Relaxed structures: AgFeAs

Films of AgFeAs with (001) faces were cut to different thicknesses. Each has the bulk's composition, and bare surfaces. Indices refer to the conventional cell of the ordered crystal (P4/nmm). The in-plane lattice was held at the bulk's, and all atoms relaxed.

AgFeAs (P4/nmm), relaxed in LDA (VASP):
{"group": "P4/nmm", "origin": 2, "cell": {"a": 3.809, "c": 5.94}, "sites": [["Ag", "2c", 0.25, 0.25, 0.3518], ["As", "2c", 0.25, 0.25, 0.7824], ["Fe", "2a", 0.25, 0.75, 0]]}

The (001) surface of AgFeAs (P4/nmm), 6.1 Å film, relaxed in PBE (Quantum ESPRESSO) (doubtful):
6
Lattice="3.9073 0 0 0 3.9073 0 0 0 17.3344" pbc="T T F"
Ag 1.954 0 6.715
As 0 1.954 7.268
Fe 0 0 8.667
Fe 1.954 1.954 8.667
As 1.954 0 10.067
Ag 0 1.954 10.619

The (001) surface of AgFeAs (P4/nmm), 6.1 Å film, relaxed in LDA (VASP) (doubtful):
6
Lattice="3.8084 0 0 0 3.8084 0 0 0 17.3344" pbc="T T F"
Ag 1.904 0 6.784
As 0 1.904 7.279
Fe 0 0 8.667
Fe 1.904 1.904 8.667
As 1.904 0 10.055
Ag 0 1.904 10.551

The (001) surface of AgFeAs (P4/nmm), 12.2 Å film, relaxed in PBE (Quantum ESPRESSO) (doubtful):
12
Lattice="3.9073 0 0 0 3.9073 0 0 0 23.4486" pbc="T T F"
Ag 1.954 0 6.697
As 0 1.954 7.27
Fe 0 0 8.659
Fe 1.954 1.954 8.659
As 1.954 0 9.982
Ag 0 1.954 10.814
Ag 1.954 0 12.635
As 0 1.954 13.467
Fe 0 0 14.79
Fe 1.954 1.954 14.79
As 1.954 0 16.179
Ag 0 1.954 16.752

The (001) surface of AgFeAs (P4/nmm), 12.2 Å film, relaxed in LDA (VASP) (doubtful):
12
Lattice="3.8084 0 0 0 3.8084 0 0 0 23.4486" pbc="T T F"
Ag 1.904 0 6.856
As 0 1.904 7.374
Fe 0 0 8.751
Fe 1.904 1.904 8.751
As 1.904 0 10.06
Ag 0 1.904 10.825
Ag 1.904 0 12.624
As 0 1.904 13.389
Fe 0 0 14.697
Fe 1.904 1.904 14.697
As 1.904 0 16.075
Ag 0 1.904 16.592

The (001) surface of AgFeAs (P4/nmm), 18.3 Å film, relaxed in PBE (Quantum ESPRESSO) (doubtful):
18
Lattice="3.9073 0 0 0 3.9073 0 0 0 29.5629" pbc="T T F"
Ag 1.954 0 6.694
As 0 1.954 7.268
Fe 0 0 8.656
Fe 1.954 1.954 8.656
As 1.954 0 9.977
Ag 0 1.954 10.817
Ag 1.954 0 12.623
As 0 1.954 13.469
Fe 0 0 14.781
Fe 1.954 1.954 14.781
As 1.954 0 16.094
Ag 0 1.954 16.939
Ag 1.954 0 18.746
As 0 1.954 19.586
Fe 0 0 20.907
Fe 1.954 1.954 20.907
As 1.954 0 22.295
Ag 0 1.954 22.869

The (001) surface of AgFeAs (P4/nmm), 18.3 Å film, relaxed in LDA (VASP) (doubtful):
18
Lattice="3.8084 0 0 0 3.8084 0 0 0 29.5629" pbc="T T F"
Ag 1.904 0 6.94
As 0 1.904 7.459
Fe 0 0 8.836
Fe 1.904 1.904 8.836
As 1.904 0 10.142
Ag 0 1.904 10.918
Ag 1.904 0 12.701
As 0 1.904 13.483
Fe 0 0 14.781
Fe 1.904 1.904 14.781
As 1.904 0 16.08
Ag 0 1.904 16.862
Ag 1.904 0 18.645
As 0 1.904 19.421
Fe 0 0 20.727
Fe 1.904 1.904 20.727
As 1.904 0 22.103
Ag 0 1.904 22.623
